Relaxed structures: C

In pure C, one C atom in 72 was replaced by N, Ga or As. All runs used one cell of 72 atoms, in which the atoms and the lattice relaxed.

C (P63/mmc), relaxed in r2SCAN+D3(BJ):
{"group": "P6_3/mmc", "cell": {"a": 2.498, "c": 4.161}, "sites": [["C", "4f", "1/3", "2/3", 0.5628]]}

N substituting for C in C (P63/mmc), 1 in 72, relaxed in r2SCAN:
{"group": "P3m1", "cell": {"a": 7.523, "c": 8.328}, "sites": [["C", "1a", 0, 0, 0.2205], ["C", "1a", 0, 0, 0.532], ["C", "1a", 0, 0, 0.7201], ["C", "1b", "1/3", "2/3", 0.0312], ["C", "1b", "1/3", "2/3", 0.2182], ["C", "1b", "1/3", "2/3", 0.5314], ["C", "1b", "1/3", "2/3", 0.7186], ["C", "1c", "2/3", "1/3", 0.0316], ["C", "1c", "2/3", "1/3", 0.2186], ["C", "1c", "2/3", "1/3", 0.5314], ["C", "1c", "2/3", "1/3", 0.7184], ["C", "3d", 0.2221, 0.1111, 0.4688], ["C", "3d", 0.2222, 0.4443, 0.9683], ["C", "3d", 0.2222, 0.4444, 0.2812], ["C", "3d", 0.2222, 0.4444, 0.4684], ["C", "3d", 0.2222, 0.4444, 0.7814], ["C", "3d", 0.2226, 0.1113, 0.2806], ["C", "3d", 0.2233, 0.1116, 0.7824], ["C", "3d", 0.2319, 0.116, 0.9674], ["C", "3d", 0.5555, 0.111, 0.7815], ["C", "3d", 0.5556, 0.1111, 0.4686], ["C", "3d", 0.5556, 0.1112, 0.2815], ["C", "3d", 0.5556, 0.1112, 0.9681], ["C", "6e", 0, 0.3333, 0.5314], ["C", "6e", 0.0002, 0.3334, 0.7186], ["C", "6e", 0.3332, 0.0002, 0.0316], ["C", "6e", 0.3335, 0.0002, 0.2184], ["N", "1a", 0, 0, 0.034]]}

N substituting for C in C (P63/mmc), 1 in 72, relaxed in PBEsol:
{"group": "P3m1", "cell": {"a": 7.497, "c": 8.314}, "sites": [["C", "1a", 0, 0, 0.2187], ["C", "1a", 0, 0, 0.532], ["C", "1a", 0, 0, 0.7187], ["C", "1b", "1/3", "2/3", 0.0318], ["C", "1b", "1/3", "2/3", 0.2183], ["C", "1b", "1/3", "2/3", 0.5317], ["C", "1b", "1/3", "2/3", 0.7182], ["C", "1c", "2/3", "1/3", 0.0319], ["C", "1c", "2/3", "1/3", 0.2184], ["C", "1c", "2/3", "1/3", 0.5316], ["C", "1c", "2/3", "1/3", 0.718], ["C", "3d", 0.2221, 0.1111, 0.4682], ["C", "3d", 0.2223, 0.4445, 0.4683], ["C", "3d", 0.2223, 0.4445, 0.968], ["C", "3d", 0.2223, 0.4446, 0.2818], ["C", "3d", 0.2223, 0.4446, 0.7815], ["C", "3d", 0.2226, 0.1113, 0.7822], ["C", "3d", 0.223, 0.1115, 0.281], ["C", "3d", 0.2282, 0.1141, 0.9674], ["C", "3d", 0.5556, 0.1112, 0.4684], ["C", "3d", 0.5556, 0.1112, 0.7815], ["C", "3d", 0.5556, 0.1113, 0.2818], ["C", "3d", 0.5559, 0.1117, 0.9677], ["C", "6e", 0.0001, 0.3333, 0.5316], ["C", "6e", 0.0002, 0.3335, 0.2183], ["C", "6e", 0.0002, 0.3334, 0.7183], ["C", "6e", 0.0005, 0.3332, 0.032], ["N", "1a", 0, 0, 0.0351]]}

N substituting for C in C (P63/mmc), 1 in 72, relaxed in r2SCAN+D3(BJ):
{"group": "P3m1", "cell": {"a": 7.508, "c": 8.312}, "sites": [["C", "1a", 0, 0, 0.2203], ["C", "1a", 0, 0, 0.532], ["C", "1a", 0, 0, 0.72], ["C", "1b", "1/3", "2/3", 0.0312], ["C", "1b", "1/3", "2/3", 0.2182], ["C", "1b", "1/3", "2/3", 0.5314], ["C", "1b", "1/3", "2/3", 0.7186], ["C", "1c", "2/3", "1/3", 0.0316], ["C", "1c", "2/3", "1/3", 0.2186], ["C", "1c", "2/3", "1/3", 0.5315], ["C", "1c", "2/3", "1/3", 0.7183], ["C", "3d", 0.2221, 0.1111, 0.4687], ["C", "3d", 0.2222, 0.4443, 0.9683], ["C", "3d", 0.2222, 0.4444, 0.2812], ["C", "3d", 0.2222, 0.4444, 0.4684], ["C", "3d", 0.2222, 0.4445, 0.7814], ["C", "3d", 0.2226, 0.1113, 0.2807], ["C", "3d", 0.2232, 0.1116, 0.7824], ["C", "3d", 0.2316, 0.1158, 0.9674], ["C", "3d", 0.5555, 0.111, 0.7815], ["C", "3d", 0.5556, 0.1112, 0.4686], ["C", "3d", 0.5556, 0.1112, 0.2815], ["C", "3d", 0.5556, 0.1113, 0.9681], ["C", "6e", 0, 0.3333, 0.5314], ["C", "6e", 0.0002, 0.3334, 0.7186], ["C", "6e", 0.3331, 0.0002, 0.0316], ["C", "6e", 0.3335, 0.0001, 0.2183], ["N", "1a", 0, 0, 0.0341]]}

Ga substituting for C in C (P63/mmc), 1 in 72, spin-polarized, relaxed in r2SCAN:
{"group": "P3m1", "cell": {"a": 7.572, "c": 8.418}, "sites": [["C", "1a", 0, 0, 0.2458], ["C", "1a", 0, 0, 0.5347], ["C", "1a", 0, 0, 0.7193], ["C", "1b", "1/3", "2/3", 0.0305], ["C", "1b", "1/3", "2/3", 0.2177], ["C", "1b", "1/3", "2/3", 0.5305], ["C", "1b", "1/3", "2/3", 0.718], ["C", "1c", "2/3", "1/3", 0.0319], ["C", "1c", "2/3", "1/3", 0.2189], ["C", "1c", "2/3", "1/3", 0.5314], ["C", "1c", "2/3", "1/3", 0.7187], ["C", "3d", 0.2222, 0.4444, 0.9675], ["C", "3d", 0.2222, 0.4445, 0.7807], ["C", "3d", 0.2222, 0.4445, 0.2804], ["C", "3d", 0.2223, 0.4445, 0.4679], ["C", "3d", 0.2234, 0.1117, 0.2889], ["C", "3d", 0.2256, 0.1128, 0.4728], ["C", "3d", 0.2293, 0.1146, 0.7785], ["C", "3d", 0.2559, 0.128, 0.9564], ["C", "3d", 0.5552, 0.1103, 0.9687], ["C", "3d", 0.5553, 0.1106, 0.7811], ["C", "3d", 0.5556, 0.1111, 0.2817], ["C", "3d", 0.5556, 0.1112, 0.4685], ["C", "6e", 0.0002, 0.3347, 0.5318], ["C", "6e", 0.0004, 0.3353, 0.7166], ["C", "6e", 0.3333, 0.0007, 0.2194], ["C", "6e", 0.3372, 0.002, 0.0303], ["Ga", "1a", 0, 0, 0.0349]]}

Ga substituting for C in C (P63/mmc), 1 in 72, spin-polarized, relaxed in PBEsol:
{"group": "P3m1", "cell": {"a": 7.557, "c": 8.4}, "sites": [["C", "1a", 0, 0, 0.2466], ["C", "1a", 0, 0, 0.5346], ["C", "1a", 0, 0, 0.7192], ["C", "1b", "1/3", "2/3", 0.0306], ["C", "1b", "1/3", "2/3", 0.2177], ["C", "1b", "1/3", "2/3", 0.5305], ["C", "1b", "1/3", "2/3", 0.718], ["C", "1c", "2/3", "1/3", 0.032], ["C", "1c", "2/3", "1/3", 0.2189], ["C", "1c", "2/3", "1/3", 0.5314], ["C", "1c", "2/3", "1/3", 0.7187], ["C", "3d", 0.2222, 0.4444, 0.9676], ["C", "3d", 0.2222, 0.4445, 0.7808], ["C", "3d", 0.2222, 0.4445, 0.2805], ["C", "3d", 0.2223, 0.4445, 0.4678], ["C", "3d", 0.2237, 0.1119, 0.2889], ["C", "3d", 0.2257, 0.1128, 0.4728], ["C", "3d", 0.229, 0.1145, 0.7782], ["C", "3d", 0.2566, 0.1283, 0.9561], ["C", "3d", 0.5552, 0.1104, 0.9687], ["C", "3d", 0.5553, 0.1106, 0.7812], ["C", "3d", 0.5556, 0.1111, 0.2817], ["C", "3d", 0.5556, 0.1112, 0.4684], ["C", "6e", 0.0003, 0.3348, 0.5318], ["C", "6e", 0.0005, 0.3354, 0.7165], ["C", "6e", 0.3333, 0.0007, 0.2193], ["C", "6e", 0.3371, 0.0018, 0.0305], ["Ga", "1a", 0, 0, 0.035]]}

Ga substituting for C in C (P63/mmc), 1 in 72, spin-polarized, relaxed in r2SCAN+D3(BJ):
{"group": "P3m1", "cell": {"a": 7.557, "c": 8.402}, "sites": [["C", "1a", 0, 0, 0.2459], ["C", "1a", 0, 0, 0.5347], ["C", "1a", 0, 0, 0.7193], ["C", "1b", "1/3", "2/3", 0.0305], ["C", "1b", "1/3", "2/3", 0.2177], ["C", "1b", "1/3", "2/3", 0.5305], ["C", "1b", "1/3", "2/3", 0.718], ["C", "1c", "2/3", "1/3", 0.0319], ["C", "1c", "2/3", "1/3", 0.2189], ["C", "1c", "2/3", "1/3", 0.5314], ["C", "1c", "2/3", "1/3", 0.7187], ["C", "3d", 0.2222, 0.4444, 0.9675], ["C", "3d", 0.2222, 0.4445, 0.7807], ["C", "3d", 0.2222, 0.4445, 0.2805], ["C", "3d", 0.2223, 0.4445, 0.4679], ["C", "3d", 0.2235, 0.1117, 0.2889], ["C", "3d", 0.2256, 0.1128, 0.4728], ["C", "3d", 0.2292, 0.1146, 0.7784], ["C", "3d", 0.256, 0.128, 0.9563], ["C", "3d", 0.5552, 0.1103, 0.9687], ["C", "3d", 0.5553, 0.1106, 0.7811], ["C", "3d", 0.5556, 0.1111, 0.2817], ["C", "3d", 0.5556, 0.1112, 0.4685], ["C", "6e", 0.0003, 0.3347, 0.5318], ["C", "6e", 0.0004, 0.3353, 0.7165], ["C", "6e", 0.3333, 0.0007, 0.2194], ["C", "6e", 0.3372, 0.0019, 0.0303], ["Ga", "1a", 0, 0, 0.0349]]}

As substituting for C in C (P63/mmc), 1 in 72, relaxed in r2SCAN:
{"group": "P3m1", "cell": {"a": 7.574, "c": 8.411}, "sites": [["As", "1a", 0, 0, 0.0351], ["C", "1a", 0, 0, 0.2446], ["C", "1a", 0, 0, 0.5344], ["C", "1a", 0, 0, 0.7188], ["C", "1b", "1/3", "2/3", 0.0308], ["C", "1b", "1/3", "2/3", 0.2176], ["C", "1b", "1/3", "2/3", 0.5309], ["C", "1b", "1/3", "2/3", 0.7174], ["C", "1c", "2/3", "1/3", 0.0319], ["C", "1c", "2/3", "1/3", 0.2187], ["C", "1c", "2/3", "1/3", 0.5317], ["C", "1c", "2/3", "1/3", 0.7183], ["C", "3d", 0.2222, 0.4445, 0.7807], ["C", "3d", 0.2223, 0.4446, 0.4677], ["C", "3d", 0.2224, 0.4448, 0.9671], ["C", "3d", 0.2224, 0.4448, 0.2811], ["C", "3d", 0.2254, 0.1127, 0.4721], ["C", "3d", 0.2256, 0.1128, 0.289], ["C", "3d", 0.2286, 0.1143, 0.7774], ["C", "3d", 0.2525, 0.1263, 0.9587], ["C", "3d", 0.5554, 0.1109, 0.9682], ["C", "3d", 0.5555, 0.1111, 0.7812], ["C", "3d", 0.5557, 0.1114, 0.4682], ["C", "3d", 0.5558, 0.1117, 0.2824], ["C", "6e", 0.0003, 0.3347, 0.5319], ["C", "6e", 0.0004, 0.335, 0.7163], ["C", "6e", 0.3336, 0.0002, 0.219], ["C", "6e", 0.3388, 0.0016, 0.0308]]}

As substituting for C in C (P63/mmc), 1 in 72, relaxed in PBEsol:
{"group": "P3m1", "cell": {"a": 7.557, "c": 8.396}, "sites": [["As", "1a", 0, 0, 0.0352], ["C", "1a", 0, 0, 0.2457], ["C", "1a", 0, 0, 0.5343], ["C", "1a", 0, 0, 0.7189], ["C", "1b", "1/3", "2/3", 0.0309], ["C", "1b", "1/3", "2/3", 0.2175], ["C", "1b", "1/3", "2/3", 0.5309], ["C", "1b", "1/3", "2/3", 0.7174], ["C", "1c", "2/3", "1/3", 0.0321], ["C", "1c", "2/3", "1/3", 0.2185], ["C", "1c", "2/3", "1/3", 0.5318], ["C", "1c", "2/3", "1/3", 0.7182], ["C", "3d", 0.2223, 0.4445, 0.7807], ["C", "3d", 0.2223, 0.4446, 0.4676], ["C", "3d", 0.2224, 0.4448, 0.967], ["C", "3d", 0.2224, 0.4448, 0.2812], ["C", "3d", 0.2253, 0.1127, 0.4722], ["C", "3d", 0.2258, 0.1129, 0.289], ["C", "3d", 0.2283, 0.1142, 0.7773], ["C", "3d", 0.2533, 0.1266, 0.9583], ["C", "3d", 0.5554, 0.1108, 0.9681], ["C", "3d", 0.5555, 0.111, 0.7813], ["C", "3d", 0.5557, 0.1114, 0.4681], ["C", "3d", 0.5558, 0.1116, 0.2824], ["C", "6e", 0.0004, 0.3348, 0.5319], ["C", "6e", 0.0005, 0.3352, 0.7163], ["C", "6e", 0.3336, 0.0002, 0.2189], ["C", "6e", 0.3388, 0.0013, 0.031]]}

As substituting for C in C (P63/mmc), 1 in 72, relaxed in r2SCAN+D3(BJ):
{"group": "P3m1", "cell": {"a": 7.558, "c": 8.395}, "sites": [["As", "1a", 0, 0, 0.0351], ["C", "1a", 0, 0, 0.2447], ["C", "1a", 0, 0, 0.5344], ["C", "1a", 0, 0, 0.7187], ["C", "1b", "1/3", "2/3", 0.0308], ["C", "1b", "1/3", "2/3", 0.2176], ["C", "1b", "1/3", "2/3", 0.5309], ["C", "1b", "1/3", "2/3", 0.7174], ["C", "1c", "2/3", "1/3", 0.032], ["C", "1c", "2/3", "1/3", 0.2186], ["C", "1c", "2/3", "1/3", 0.5318], ["C", "1c", "2/3", "1/3", 0.7182], ["C", "3d", 0.2222, 0.4445, 0.7807], ["C", "3d", 0.2223, 0.4446, 0.4677], ["C", "3d", 0.2224, 0.4448, 0.967], ["C", "3d", 0.2224, 0.4448, 0.2811], ["C", "3d", 0.2254, 0.1127, 0.4721], ["C", "3d", 0.2257, 0.1128, 0.289], ["C", "3d", 0.2285, 0.1143, 0.7774], ["C", "3d", 0.2525, 0.1262, 0.9586], ["C", "3d", 0.5554, 0.1108, 0.9681], ["C", "3d", 0.5555, 0.111, 0.7813], ["C", "3d", 0.5557, 0.1114, 0.4682], ["C", "3d", 0.5558, 0.1116, 0.2825], ["C", "6e", 0.0003, 0.3347, 0.5319], ["C", "6e", 0.0004, 0.3351, 0.7163], ["C", "6e", 0.3336, 0.0002, 0.219], ["C", "6e", 0.3389, 0.0015, 0.0309]]}
